Relaxed structures: Hf2S3Se

In Hf2S3Se, every Hf atom was replaced by Ti, Ge, Zr or Sn. Each began in the structure of Hf2S3Se, and the atoms and the lattice relaxed within its symmetry.

Hf2S3Se (P-3m1), relaxed in HSE06+D3(BJ):
{"group": "P-3m1", "cell": {"a": 7.245, "c": 5.784}, "sites": [["Hf", "1a", 0, 0, 0], ["Hf", "3e", 0, 0.5, 0], ["S", "6i", 0.1668, 0.3336, 0.2469], ["Se", "2d", "1/3", "2/3", 0.7205]]}

Ti2S3Se (P-3m1), relaxed in r2SCAN+D3(BJ):
{"group": "P-3m1", "cell": {"a": 6.862, "c": 5.819}, "sites": [["S", "6i", 0.1669, 0.3337, 0.2386], ["Se", "2d", "1/3", "2/3", 0.7284], ["Ti", "1a", 0, 0, 0], ["Ti", "3e", 0, 0.5, 0]]}

Ti2S3Se (P-3m1), relaxed in rVV10:
{"group": "P-3m1", "cell": {"a": 6.933, "c": 5.853}, "sites": [["S", "6i", 0.1669, 0.3338, 0.2405], ["Se", "2d", "1/3", "2/3", 0.7237], ["Ti", "1a", 0, 0, 0], ["Ti", "3e", 0, 0.5, 0]]}

Ti2S3Se (P-3m1), relaxed in HSE06+D3(BJ):
{"group": "P-3m1", "cell": {"a": 6.765, "c": 5.605}, "sites": [["S", "6i", 0.1667, 0.3334, 0.2477], ["Se", "2d", "1/3", "2/3", 0.7196], ["Ti", "1a", 0, 0, 0], ["Ti", "3e", 0, 0.5, 0]]}

Ge2S3Se (P-3m1), relaxed in rVV10:
{"group": "P-3m1", "cell": {"a": 7.08, "c": 5.879}, "sites": [["Ge", "1a", 0, 0, 0], ["Ge", "3e", 0, 0.5, 0], ["S", "6i", 0.1669, 0.3337, 0.2378], ["Se", "2d", "1/3", "2/3", 0.7336]]}

Ge2S3Se (P-3m1), relaxed in HSE06+D3(BJ):
{"group": "P-3m1", "cell": {"a": 6.836, "c": 5.77}, "sites": [["Ge", "1a", 0, 0, 0], ["Ge", "3e", 0, 0.5, 0], ["S", "6i", 0.1669, 0.3338, 0.2347], ["Se", "2d", "1/3", "2/3", 0.7374]]}

Zr2S3Se (P-3m1), relaxed in r2SCAN+D3(BJ):
{"group": "P-3m1", "cell": {"a": 7.394, "c": 5.955}, "sites": [["S", "6i", 0.1669, 0.3338, 0.2392], ["Se", "2d", "1/3", "2/3", 0.7281], ["Zr", "1a", 0, 0, 0], ["Zr", "3e", 0, 0.5, 0]]}

Zr2S3Se (P-3m1), relaxed in rVV10:
{"group": "P-3m1", "cell": {"a": 7.458, "c": 5.948}, "sites": [["S", "6i", 0.1669, 0.3338, 0.2426], ["Se", "2d", "1/3", "2/3", 0.7223], ["Zr", "1a", 0, 0, 0], ["Zr", "3e", 0, 0.5, 0]]}

Zr2S3Se (P-3m1), relaxed in HSE06+D3(BJ):
{"group": "P-3m1", "cell": {"a": 7.29, "c": 5.743}, "sites": [["S", "6i", 0.1668, 0.3336, 0.2492], ["Se", "2d", "1/3", "2/3", 0.718], ["Zr", "1a", 0, 0, 0], ["Zr", "3e", 0, 0.5, 0]]}

Sn2S3Se (P-3m1), relaxed in rVV10:
{"group": "P-3m1", "cell": {"a": 7.574, "c": 5.91}, "sites": [["S", "6i", 0.1666, 0.3332, 0.2498], ["Se", "2d", "1/3", "2/3", 0.7206], ["Sn", "1a", 0, 0, 0], ["Sn", "3e", 0, 0.5, 0]]}

Sn2S3Se (P-3m1), relaxed in HSE06+D3(BJ):
{"group": "P-3m1", "cell": {"a": 7.324, "c": 5.815}, "sites": [["S", "6i", 0.1666, 0.3331, 0.2473], ["Se", "2d", "1/3", "2/3", 0.7244], ["Sn", "1a", 0, 0, 0], ["Sn", "3e", 0, 0.5, 0]]}

Ti2S3Se (P-3m1), held on the lattice of Hf2S3Se, relaxed in r2SCAN+D3(BJ):
{"group": "P-3m1", "cell": {"a": 7.316, "c": 5.991}, "sites": [["S", "6i", 0.1673, 0.3346, 0.2165], ["Se", "2d", "1/3", "2/3", 0.7489], ["Ti", "1a", 0, 0, 0], ["Ti", "3e", 0, 0.5, 0]]}

Ti2S3Se (P-3m1), held on the lattice of Hf2S3Se, relaxed in rVV10:
{"group": "P-3m1", "cell": {"a": 7.394, "c": 5.97}, "sites": [["S", "6i", 0.1675, 0.3349, 0.22], ["Se", "2d", "1/3", "2/3", 0.7418], ["Ti", "1a", 0, 0, 0], ["Ti", "3e", 0, 0.5, 0]]}

Ti2S3Se (P-3m1), held on the lattice of Hf2S3Se, relaxed in HSE06+D3(BJ):
{"group": "P-3m1", "cell": {"a": 7.246, "c": 5.783}, "sites": [["S", "6i", 0.1672, 0.3344, 0.2242], ["Se", "2d", "1/3", "2/3", 0.7405], ["Ti", "1a", 0, 0, 0], ["Ti", "3e", 0, 0.5, 0]]}
